Relaxed structures: In4PAs3

In In4PAs3, one P atom in 4 was replaced by Si, S or Se. All runs used one cell of 32 atoms, in which the atoms and the lattice relaxed.

In4PAs3 (Pm), relaxed in r2SCAN:
{"group": "Pm", "cell": {"a": 7.022, "b": 4.271, "c": 7.406, "beta": 90.0}, "sites": [["As", "1a", 0.1265, 0, 0.1638], ["As", "1b", 0.1248, 0.5, 0.6691], ["As", "1b", 0.6257, 0.5, 0.3345], ["In", "1a", 0.5032, 0, 0.1603], ["In", "1a", 0.9899, 0, 0.8331], ["In", "1b", 0.0022, 0.5, 0.3337], ["In", "1b", 0.5025, 0.5, 0.6729], ["P", "1a", 0.6234, 0, 0.8325]]}

Si substituting for P in In4PAs3 (Pm), 1 in 4, relaxed in r2SCAN:
32
Lattice="-7.0365 0 7.4033 7.038 0 7.4047 -7.0372 8.5567 -0.0007" pbc="T T T"
In -0.057 0 1.236
P -2.653 4.278 1.248
In -3.479 2.14 2.409
In -3.509 6.429 2.409
As -6.173 6.401 2.46
As -2.64 2.133 4.918
In 0.007 2.128 4.947
As -9.677 6.424 4.917
In -7.03 6.429 4.946
As -2.643 6.389 4.929
In -3.511 0 6.229
As 0.929 0 6.195
In 3.576 0 6.198
As -6.15 4.279 6.195
In -3.497 4.261 6.23
As 0.887 4.278 6.196
Si -2.648 0 8.649
In -0.084 0 8.64
P 4.401 0 8.637
In -7.118 4.29 8.65
P -2.653 4.279 8.652
In -0.081 4.266 8.651
In -3.509 2.128 9.813
In -3.479 6.417 9.813
As 0.911 2.134 9.852
As -6.172 2.155 9.864
As -6.126 6.423 9.851
In 0.001 2.148 12.325
As -2.642 2.168 12.333
In -7.036 6.408 12.324
As 0.872 0 13.569
In -3.496 4.296 13.634

Si substituting for P in In4PAs3 (Pm), 1 in 4, relaxed in PBEsol:
32
Lattice="-7.0039 0 7.3715 7.0053 0 7.3728 -7.0046 8.5207 -0.0006" pbc="T T T"
In -0.059 0 1.232
P -2.643 4.261 1.244
In -3.46 2.131 2.395
As -6.144 6.374 2.45
In -3.494 6.399 2.396
As -2.629 2.122 4.895
In 0.008 2.118 4.927
As -9.633 6.398 4.895
In -6.997 6.403 4.927
As -2.633 6.36 4.904
In -3.495 0 6.202
As 0.928 0 6.173
In 3.565 0 6.172
In -3.479 4.242 6.205
As -6.121 4.261 6.171
As 0.883 4.26 6.172
Si -2.638 0 8.612
In -0.085 0 8.604
P 4.381 0 8.599
In -0.084 4.247 8.615
In -7.089 4.274 8.615
P -2.642 4.259 8.616
As -6.144 2.147 9.822
In -3.493 2.121 9.768
As 0.909 2.124 9.808
As -6.096 6.397 9.807
In -3.459 6.39 9.767
In 0.001 2.14 12.271
As -2.632 2.16 12.276
In -7.004 6.381 12.271
As 0.868 0 13.512
In -3.478 4.279 13.578

S substituting for P in In4PAs3 (Pm), 1 in 4, relaxed in r2SCAN:
32
Lattice="-6.9855 0 7.4586 6.9898 0 7.4626 -6.9876 8.6228 -0.002" pbc="T T T"
P -2.636 4.297 1.236
In -0.069 0 1.25
In -3.472 2.151 2.436
In -3.474 6.392 2.478
As -6.122 6.474 2.46
As -2.62 2.174 4.964
In 0.029 2.169 4.964
As -9.608 6.449 4.962
In -6.958 6.454 4.962
As -2.617 6.484 4.98
In -3.469 0 6.185
As 0.846 0 6.217
As -6.114 4.312 6.231
As 0.874 4.311 6.233
In 3.502 0 6.278
In -3.467 4.321 6.26
S -2.633 0 8.705
In 0.029 0 8.712
P 4.34 0 8.712
In -7.042 4.302 8.697
P -2.634 4.326 8.697
In -0.054 4.321 8.699
As -6.119 2.149 9.921
In -3.472 2.231 9.939
As 0.848 2.172 9.94
As -6.139 6.451 9.938
In -3.47 6.472 9.897
As -2.615 2.139 12.441
In 0.036 2.153 12.446
In -6.952 6.47 12.444
As 0.881 0 13.71
In -3.465 4.302 13.721

S substituting for P in In4PAs3 (Pm), 1 in 4, relaxed in PBEsol:
32
Lattice="-6.9403 0 7.4351 6.9419 0 7.4366 -6.9411 8.6011 -0.0008" pbc="T T T"
In -0.073 0 1.249
P -2.622 4.283 1.232
In -3.454 2.143 2.428
In -3.449 6.376 2.464
As -6.087 6.46 2.451
As -2.601 2.172 4.948
In 0.04 2.165 4.946
As -9.543 6.429 4.947
In -6.901 6.436 4.945
As -2.597 6.474 4.962
In -3.439 0 6.167
As 0.828 0 6.196
As -6.076 4.301 6.214
In -3.44 4.315 6.238
As 0.865 4.3 6.215
In 3.473 0 6.259
S -2.624 0 8.677
In 0.023 0 8.684
P 4.303 0 8.683
In -6.994 4.289 8.669
P -2.621 4.318 8.667
In -0.053 4.313 8.67
As -6.086 2.141 9.886
In -3.449 2.225 9.9
As 0.829 2.169 9.908
As -6.112 6.432 9.907
In -3.454 6.458 9.863
As -2.597 2.128 12.397
In 0.047 2.146 12.409
In -6.894 6.455 12.408
As 0.873 0 13.673
In -3.439 4.286 13.674

Se substituting for P in In4PAs3 (Pm), 1 in 4, relaxed in r2SCAN:
32
Lattice="-6.9932 0 7.4866 6.9931 0 7.4865 -6.9932 8.6585 0" pbc="T T T"
P -2.639 4.31 1.24
In -0.051 0 1.255
In -3.458 2.157 2.437
In -3.514 6.356 2.525
As -6.155 6.491 2.479
As -2.624 2.192 4.973
In 0.031 2.177 4.992
As -9.617 6.467 4.973
In -6.962 6.481 4.992
As -2.622 6.495 5.011
In -3.507 0 6.131
As 0.861 0 6.228
In 3.518 0 6.288
As -6.13 4.327 6.257
In -3.48 4.331 6.291
As 0.863 4.331 6.257
Se -2.644 0 8.739
In 0.117 0 8.742
P 4.352 0 8.733
In -7.048 4.328 8.728
P -2.639 4.349 8.726
In -0.055 4.33 8.728
In -3.458 6.502 9.923
As -6.155 2.168 9.966
As 0.863 2.19 9.979
In -3.514 2.302 10.012
As -6.13 6.468 9.979
As -2.622 2.164 12.498
In 0.034 2.168 12.482
In -6.96 6.49 12.482
As 0.851 0 13.745
In -3.48 4.328 13.778

Se substituting for P in In4PAs3 (Pm), 1 in 4, relaxed in PBEsol:
32
Lattice="-6.9575 0 7.4566 6.9577 0 7.4567 -6.9576 8.6232 -0.0001" pbc="T T T"
P -2.627 4.29 1.234
In -0.056 0 1.25
In -3.44 2.147 2.425
In -3.494 6.332 2.512
As -6.126 6.465 2.467
As -2.61 2.185 4.951
In 0.034 2.17 4.972
As -9.568 6.438 4.951
In -6.924 6.453 4.972
As -2.608 6.47 4.991
In -3.483 0 6.11
As 0.854 0 6.203
As -6.098 4.309 6.234
As 0.859 4.314 6.234
In 3.5 0 6.266
In -3.459 4.315 6.267
Se -2.632 0 8.706
In 0.111 0 8.708
P 4.326 0 8.699
In -7.015 4.31 8.693
P -2.627 4.333 8.691
In -0.058 4.313 8.693
As -6.126 2.158 9.924
As 0.857 2.183 9.938
As -6.1 6.44 9.938
In -3.439 6.476 9.882
In -3.494 2.291 9.969
As -2.608 2.153 12.448
In 0.038 2.159 12.433
In -6.92 6.465 12.433
As 0.847 0 13.693
In -3.459 4.308 13.723
